Relaxed structures: Ag2HgGeSTe3

In Ag2HgGeSTe3, one S atom in 4 was replaced by P or Br. All runs used one cell of 32 atoms, in which the atoms and the lattice relaxed.

Ag2HgGeSTe3 (Cm), relaxed in PBEsol:
{"group": "Cm", "cell": {"a": 8.667, "b": 8.794, "c": 7.365, "beta": 125.24}, "sites": [["Ag", "4b", 0.4896, 0.2789, 0.9956], ["Ge", "2a", 0.4649, 0.5, 0.5366], ["Hg", "2a", 0.4608, 0, 0.5215], ["S", "2a", 0.3521, 0.5, 0.7473], ["Te", "2a", 0.3387, 0, 0.8039], ["Te", "4b", 0.3681, 0.2667, 0.2697]]}

P substituting for S in Ag2HgGeSTe3 (Cm), 1 in 4, relaxed in r2SCAN:
32
Lattice="0 8.789 0 -8.604 -4.3945 6.2249 8.8164 -4.3945 6.1493" pbc="T T T"
Te -2.3 2.002 1.724
Te 1.999 2.328 1.691
Te 1.999 6.461 1.691
Te -2.3 6.787 1.724
Hg -2.628 4.395 3.167
Ge 1.782 4.395 3.269
Ge -2.55 0 3.4
Hg 2.142 0 3.416
S -4.426 0 4.605
S -0.042 4.395 4.56
P 4.25 0 4.75
Te -0.389 0 4.894
Te 3.931 4.395 4.865
Te -4.813 4.395 4.968
Ag 0.051 -2.451 6.14
Ag 8.718 -2.48 6.101
Ag 0.051 2.451 6.14
Ag 8.718 2.48 6.101
Ag 4.398 -1.959 6.159
Ag -4.377 -1.902 6.233
Ag -4.377 1.902 6.233
Ag 4.398 1.959 6.159
Te -2.192 -2.402 7.856
Te 2.16 -2.051 7.891
Te 2.16 2.051 7.891
Te -2.192 2.402 7.856
Hg -2.514 0 9.238
Hg 1.754 -4.395 9.387
Ge -2.558 -4.395 9.548
Ge 1.91 0 9.512
S 0.04 0 10.726
Te -0.429 -4.395 11.14

P substituting for S in Ag2HgGeSTe3 (Cm), 1 in 4, relaxed in PBEsol:
32
Lattice="0 8.735 0 -8.489 -4.3675 6.1365 8.7026 -4.3675 6.0676" pbc="T T T"
Te 1.949 2.29 1.635
Te 1.949 6.445 1.635
Te -2.295 2.016 1.668
Te -2.295 6.719 1.668
Hg -2.441 4.368 3.191
Ge 1.773 4.368 3.211
Ge -2.525 0 3.326
Hg 2.123 0 3.339
S -0.058 4.368 4.55
S -4.397 0 4.605
P 4.187 0 4.708
Te -0.366 0 4.825
Te 3.913 4.368 4.811
Te -4.704 4.368 4.891
Ag 0.003 -2.419 6.05
Ag 8.56 -2.443 6.006
Ag 0.003 2.419 6.05
Ag 8.56 2.443 6.006
Ag 4.293 -1.956 6.078
Ag -4.347 -1.926 6.137
Ag -4.347 1.926 6.137
Ag 4.293 1.956 6.078
Te -2.181 -2.36 7.724
Te -2.181 2.36 7.724
Te 2.104 -2.066 7.75
Te 2.104 2.066 7.75
Hg -2.347 0 9.194
Hg 1.9 -4.368 9.338
Ge -2.512 -4.368 9.399
Ge 1.899 0 9.354
S 0.026 0 10.626
Te -0.371 -4.368 10.975

Br substituting for S in Ag2HgGeSTe3 (Cm), 1 in 4, relaxed in r2SCAN:
32
Lattice="0 8.9981 0 -8.9038 -4.499 6.0992 9.1158 -4.499 6.0119" pbc="T T T"
Te -2.295 2.09 1.747
Te 2.17 2.412 1.654
Te 2.17 6.586 1.654
Te -2.295 6.908 1.747
Hg 1.341 0 2.854
Hg -3.017 4.499 2.984
Ge 1.917 4.499 3.249
Ge -2.704 0 3.317
S 0.056 4.499 4.438
S -4.587 0 4.516
Br 4.569 0 4.603
Te 4.147 4.499 4.727
Te -0.583 0 4.899
Te -5.068 4.499 4.901
Ag 0.033 -2.527 5.942
Ag 0.033 2.527 5.942
Ag 9.083 -2.505 6.018
Ag -4.477 -1.995 6.044
Ag -4.477 1.995 6.044
Ag 9.083 2.505 6.018
Ag 4.497 -2.303 6.356
Ag 4.497 2.303 6.356
Te -2.234 -2.397 7.635
Te -2.234 2.397 7.635
Te 2.128 -2.063 7.714
Te 2.128 2.063 7.714
Hg 1.925 -4.499 9.121
Hg -2.489 0 9.092
Ge -2.3 -4.499 9.221
Ge 1.914 0 9.347
S 0.045 0 10.582
Te -0.291 -4.499 10.933

Br substituting for S in Ag2HgGeSTe3 (Cm), 1 in 4, relaxed in PBEsol:
32
Lattice="0 8.8959 0 -8.75 -4.4479 6.0411 8.9461 -4.4479 5.9369" pbc="T T T"
Te 2.122 2.367 1.602
Te 2.122 6.529 1.602
Te -2.272 2.07 1.676
Te -2.272 6.826 1.676
Hg 1.335 0 2.85
Hg -2.749 4.448 3.046
Ge 1.852 4.448 3.2
Ge -2.684 0 3.261
S -0.047 4.448 4.399
S -4.561 0 4.535
Br 4.365 0 4.59
Te 4.086 4.448 4.674
Te -4.912 4.448 4.838
Te -0.579 0 4.867
Ag 0.003 -2.505 5.874
Ag 8.892 -2.46 5.934
Ag 0.003 2.505 5.874
Ag 8.892 2.46 5.934
Ag -4.413 -1.996 5.98
Ag -4.413 1.996 5.98
Ag 4.386 -2.237 6.221
Ag 4.386 2.237 6.221
Te -2.207 -2.334 7.535
Te -2.207 2.334 7.535
Te 2.073 -2.085 7.603
Te 2.073 2.085 7.603
Ge -2.313 -4.448 9.111
Hg 1.999 -4.448 9.126
Hg -2.319 0 9.09
Ge 1.891 0 9.204
S 0.024 0 10.51
Te -0.283 -4.448 10.817
